Computed properties of NaLaSn2O6 (Pmm2)

The starting structure is that of BaTiO3 (P4mm), with Ba replaced by equal parts of Na and La and Ti replaced by Sn in one ordered arrangement.

We optimised the atoms and lattice with plane-wave LDA in VASP, keeping the symmetry. We then ran the hybrid HSE06@PBE (GPAW) on the result. For comparison we relaxed it with the machine-learned potential MACE-MPA-0.

Computing times, on virtual CPUs of a shared server
Method | k-points | One run
LDA (VASP) | 6×3×6 | not given
LAK (VASP) | 6×3×6 | not given
HSE06@PBE (GPAW) | 4×2×4 | 6.7 min on 4 CPUs
MACE-MPA-0 | n/a | under 1 s on 1 CPU
One run is the wall time to compute the 10-atom cell from scratch, at fixed geometry with those k-points, plus any analysis of its bands, orbitals and charges, which differs between methods.

A machine-learned potential finds that this structure, once disturbed, distorts and gains at least 59 meV per atom.

data_NaLaSn2O6
_symmetry_space_group_name_H-M 'Pmm2'
_symmetry_Int_Tables_number 25
_cell_length_a 3.997
_cell_length_b 8.091
_cell_length_c 3.997
_cell_angle_alpha 90
_cell_angle_beta 90
_cell_angle_gamma 90
loop_
_atom_site_label
_atom_site_fract_x
_atom_site_fract_y
_atom_site_fract_z
O1 0.5 0.2198 0.9393
O2 0 0 0.9374
O3 0 0.2157 0.4319
O4 0 0.5 0.9859
Na1 0.5 0.5 0.3323
Sn1 0 0.2553 0.9284
La1 0.5 0 0.4251

Sn has 6 O at 1.99 to 2.07 Å.

Property | Method and value
Band gap (eV) | LDA gives 1.87, HSE06@PBE gives 3.60
Formation energy (eV/atom) | LDA gives −2.459, MACE-MPA-0 gives −2.236
Volume per atom (Å³) | LDA gives 12.93, MACE-MPA-0 gives 13.62
Bulk modulus (GPa) | MACE-MPA-0 gives 145
Harmonic-mean electron mass (m_e) | LDA gives 0.242

In LDA the gap is indirect; the valence edge is mainly O p; the conduction edge is mainly Sn s and O s.

At 0 K, MACE-MPA-0 finds it unstable, with imaginary vibration in a supercell of 40 atoms (down to 158i cm⁻¹).